Monoclinic Au4Sn2Bi3 from first principles

The starting structure is a calculated one from the Alexandria database (agm003341969).

We optimised the atoms and lattice with plane-wave r2SCAN in our DFT code, keeping the symmetry. For comparison we relaxed it with PBEsol (our DFT code) and the machine-learned potential PET-OMat-S.

Computing times, on virtual CPUs of a shared AMD EPYC server
Method | k-points | One run
r2SCAN (our DFT code) | 8×8×4 | 2.4 min on 2 CPUs
r2SCAN (VASP) | 8×8×4 | not given
PBEsol (our DFT code) | 8×8×4 | 96 s on 2 CPUs
r2SCAN+D3(BJ) (our DFT code) | 8×8×4 | 75 s on 1 CPU
HSE06 (our DFT code) | 8×8×4 | 59 s on 12 CPUs
HSE12s (our DFT code) | 8×8×4 | 64 s on 12 CPUs
PET-OMat-S | n/a | under 1 s on 1 CPU
One run is the wall time to compute the 9-atom cell from scratch, at fixed geometry with those k-points, plus any analysis of its bands, orbitals and charges, which differs between methods.

The density of states is a broadened average over interpolated bands, and can be 20% or more from the value at the Fermi level itself.

Property | r2SCAN | PBEsol | PET-OMat-S
Formation energy (eV/atom) | −0.017 | −0.066 | −0.064
Volume per atom (Å³) | 25.13 | 24.42 | 25.68
Density of states at E_F (states/eV per atom) | 0.46 | 0.46 | n/a
Highest phonon at Γ (cm⁻¹) | n/a | 141 | 133

It has no band gap in r2SCAN. It has none in HSE06 or HSE12s either.

At 0 K, PBEsol finds almost no stiffness against one strain.

Monoclinic, C2/m (No. 12), with a = 13.211 Å, b = 4.235 Å, c = 8.863 Å, β = 114.2°
Sn 4i (0.3293, 0, 0.193)
Au 4i (0.0216, 0, 0.673), 4i (0.6742, 0, 0.123)
Bi 2a (0, 0, 0), 4i (0.3613, 0, 0.577)